Relaxed structures: Al3PAs2

A uniaxial stress strained Al3PAs2 along [100]. Positive strain is tensile. Indices refer to the conventional cell of the ordered crystal (I-4m2). On the cubic axes of the simpler crystal in which P and As aren't told apart, [100] is of the type <110>. The atoms and the rest of the lattice relaxed, so that the only stress is the imposed one.

Al3PAs2 (I-4m2), relaxed in RPBE (VASP):
{"group": "I-4m2", "cell": {"a": 4.028, "c": 17.062}, "sites": [["Al", "2b", 0, 0, 0.5], ["Al", "4e", 0, 0, 0.1708], ["As", "4f", 0, 0.5, 0.5854], ["P", "2c", 0, 0.5, 0.25]]}

Al3PAs2 (I-4m2), -0.75% uniaxial strain along [100], relaxed in PBE (our DFT code):
{"group": "Imm2", "cell": {"a": 3.97, "b": 4.0, "c": 16.998}, "sites": [["Al", "2a", 0, 0, 0.1705], ["Al", "2a", 0, 0, 0.4998], ["Al", "2a", 0, 0, 0.8292], ["As", "2b", 0, 0.5, 0.0855], ["As", "2b", 0, 0.5, 0.4148], ["P", "2b", 0, 0.5, 0.7502]]}

Al3PAs2 (I-4m2), -0.75% uniaxial strain along [100], relaxed in RPBE (VASP):
{"group": "Imm2", "cell": {"a": 3.997, "b": 4.028, "c": 17.119}, "sites": [["Al", "2b", 0, 0.5, 0.1706], ["Al", "2b", 0, 0.5, 0.4998], ["Al", "2b", 0, 0.5, 0.829], ["As", "2a", 0, 0, 0.0856], ["As", "2a", 0, 0, 0.4148], ["P", "2a", 0, 0, 0.7502]]}

Al3PAs2 (I-4m2), -1.5% uniaxial strain along [100], relaxed in PBE (our DFT code):
{"group": "Imm2", "cell": {"a": 3.94, "b": 4.001, "c": 17.057}, "sites": [["Al", "2b", 0, 0.5, 0.1703], ["Al", "2b", 0, 0.5, 0.4996], ["Al", "2b", 0, 0.5, 0.829], ["As", "2a", 0, 0, 0.0857], ["As", "2a", 0, 0, 0.415], ["P", "2a", 0, 0, 0.7504]]}

Al3PAs2 (I-4m2), -1.5% uniaxial strain along [100], relaxed in RPBE (VASP):
{"group": "Imm2", "cell": {"a": 3.967, "b": 4.029, "c": 17.175}, "sites": [["Al", "2a", 0, 0, 0.1704], ["Al", "2a", 0, 0, 0.4996], ["Al", "2a", 0, 0, 0.8289], ["As", "2b", 0, 0.5, 0.0858], ["As", "2b", 0, 0.5, 0.415], ["P", "2b", 0, 0.5, 0.7503]]}

Al3PAs2 (I-4m2), -2.25% uniaxial strain along [100], relaxed in PBE (our DFT code):
{"group": "Imm2", "cell": {"a": 3.91, "b": 4.002, "c": 17.114}, "sites": [["Al", "2a", 0, 0, 0.1701], ["Al", "2a", 0, 0, 0.4994], ["Al", "2a", 0, 0, 0.8288], ["As", "2b", 0, 0.5, 0.0859], ["As", "2b", 0, 0.5, 0.4152], ["P", "2b", 0, 0.5, 0.7505]]}

Al3PAs2 (I-4m2), -2.25% uniaxial strain along [100], relaxed in RPBE (VASP):
{"group": "Imm2", "cell": {"a": 3.937, "b": 4.03, "c": 17.231}, "sites": [["Al", "2a", 0, 0, 0.1702], ["Al", "2a", 0, 0, 0.4995], ["Al", "2a", 0, 0, 0.8287], ["As", "2b", 0, 0.5, 0.0859], ["As", "2b", 0, 0.5, 0.4152], ["P", "2b", 0, 0.5, 0.7505]]}

Al3PAs2 (I-4m2), -2.25% uniaxial strain along [100], relaxed in r2SCAN (our DFT code):
{"group": "Imm2", "cell": {"a": 3.88, "b": 3.971, "c": 16.99}, "sites": [["Al", "2a", 0, 0, 0.1697], ["Al", "2a", 0, 0, 0.4994], ["Al", "2a", 0, 0, 0.8292], ["As", "2b", 0, 0.5, 0.0857], ["As", "2b", 0, 0.5, 0.4154], ["P", "2b", 0, 0.5, 0.7505]]}

Al3PAs2 (I-4m2), -2.25% uniaxial strain along [100], other dimensions held, relaxed in PBE (our DFT code):
{"group": "Imm2", "cell": {"a": 3.91, "b": 4.0, "c": 16.939}, "sites": [["Al", "2a", 0, 0, 0.1701], ["Al", "2a", 0, 0, 0.4994], ["Al", "2a", 0, 0, 0.8288], ["As", "2b", 0, 0.5, 0.0859], ["As", "2b", 0, 0.5, 0.4152], ["P", "2b", 0, 0.5, 0.7505]]}

Al3PAs2 (I-4m2), -2.25% uniaxial strain along [100], other dimensions held, relaxed in RPBE (VASP):
{"group": "Imm2", "cell": {"a": 3.937, "b": 4.028, "c": 17.062}, "sites": [["Al", "2b", 0, 0.5, 0.1703], ["Al", "2b", 0, 0.5, 0.4994], ["Al", "2b", 0, 0.5, 0.8287], ["As", "2a", 0, 0, 0.086], ["As", "2a", 0, 0, 0.4151], ["P", "2a", 0, 0, 0.7505]]}
